Relaxed structures: Hf3ZrO8

A uniaxial stress strained Hf3ZrO8 along [001]. Positive strain is tensile. The atoms and the rest of the lattice relaxed, so that the only stress is the imposed one.

Hf3ZrO8 (P-42m), -1% uniaxial strain along [001], relaxed in r2SCAN (doubtful: two programs disagree under PBEsol):
{"group": "P-42m", "cell": {"a": 5.073, "c": 5.157}, "sites": [["Hf", "1d", 0.5, 0.5, 0], ["Hf", "2f", 0, 0.5, 0.5], ["O", "4n", 0.2486, 0.2486, 0.6985], ["O", "4n", 0.252, 0.252, 0.2], ["Zr", "1a", 0, 0, 0]]}

Hf3ZrO8 (P-42m), -1% uniaxial strain along [001], relaxed in PBEsol (doubtful: two programs disagree under PBEsol):
{"group": "P-42m", "cell": {"a": 5.057, "c": 5.117}, "sites": [["Hf", "1d", 0.5, 0.5, 0], ["Hf", "2f", 0, 0.5, 0.5], ["O", "4n", 0.2488, 0.2488, 0.7028], ["O", "4n", 0.2516, 0.2516, 0.2039], ["Zr", "1a", 0, 0, 0]]}

Hf3ZrO8 (P-42m), -2% uniaxial strain along [001], relaxed in r2SCAN (doubtful: two programs disagree under PBEsol):
{"group": "P-42m", "cell": {"a": 5.079, "c": 5.105}, "sites": [["Hf", "1d", 0.5, 0.5, 0], ["Hf", "2f", 0, 0.5, 0.5], ["O", "4n", 0.2482, 0.2482, 0.7015], ["O", "4n", 0.2523, 0.2523, 0.2029], ["Zr", "1a", 0, 0, 0]]}

Hf3ZrO8 (P-42m), -2% uniaxial strain along [001], relaxed in PBEsol (doubtful: two programs disagree under PBEsol):
{"group": "P-42m", "cell": {"a": 5.063, "c": 5.066}, "sites": [["Hf", "1d", 0.5, 0.5, 0], ["Hf", "2f", 0, 0.5, 0.5], ["O", "4n", 0.2482, 0.2482, 0.7058], ["O", "4n", 0.252, 0.252, 0.2069], ["Zr", "1a", 0, 0, 0]]}

Hf3ZrO8 (P-42m), -3% uniaxial strain along [001], relaxed in r2SCAN (doubtful: two programs disagree under PBEsol):
{"group": "P-42m", "cell": {"a": 5.085, "c": 5.053}, "sites": [["Hf", "1d", 0.5, 0.5, 0], ["Hf", "2f", 0, 0.5, 0.5], ["O", "4n", 0.2471, 0.2471, 0.7046], ["O", "4n", 0.2529, 0.2529, 0.2061], ["Zr", "1a", 0, 0, 0]]}

Hf3ZrO8 (P-42m), -3% uniaxial strain along [001], relaxed in PBEsol (doubtful: two programs disagree under PBEsol):
{"group": "P-42m", "cell": {"a": 5.07, "c": 5.014}, "sites": [["Hf", "1d", 0.5, 0.5, 0], ["Hf", "2f", 0, 0.5, 0.5], ["O", "4n", 0.2465, 0.2465, 0.709], ["O", "4n", 0.2531, 0.2531, 0.2101], ["Zr", "1a", 0, 0, 0]]}

Hf3ZrO8 (P-42m), -3% uniaxial strain along [001], other dimensions held, relaxed in r2SCAN (doubtful: two programs disagree under PBEsol):
{"group": "P-42m", "cell": {"a": 5.067, "c": 5.053}, "sites": [["Hf", "1d", 0.5, 0.5, 0], ["Hf", "2f", 0, 0.5, 0.5], ["O", "4n", 0.2479, 0.2479, 0.7053], ["O", "4n", 0.2525, 0.2525, 0.2068], ["Zr", "1a", 0, 0, 0]]}

Hf3ZrO8 (P-42m), -3% uniaxial strain along [001], other dimensions held, relaxed in PBEsol (doubtful: two programs disagree under PBEsol):
{"group": "P-42m", "cell": {"a": 5.051, "c": 5.014}, "sites": [["Hf", "1d", 0.5, 0.5, 0], ["Hf", "2f", 0, 0.5, 0.5], ["O", "4n", 0.2485, 0.2485, 0.7096], ["O", "4n", 0.2518, 0.2518, 0.2107], ["Zr", "1a", 0, 0, 0]]}
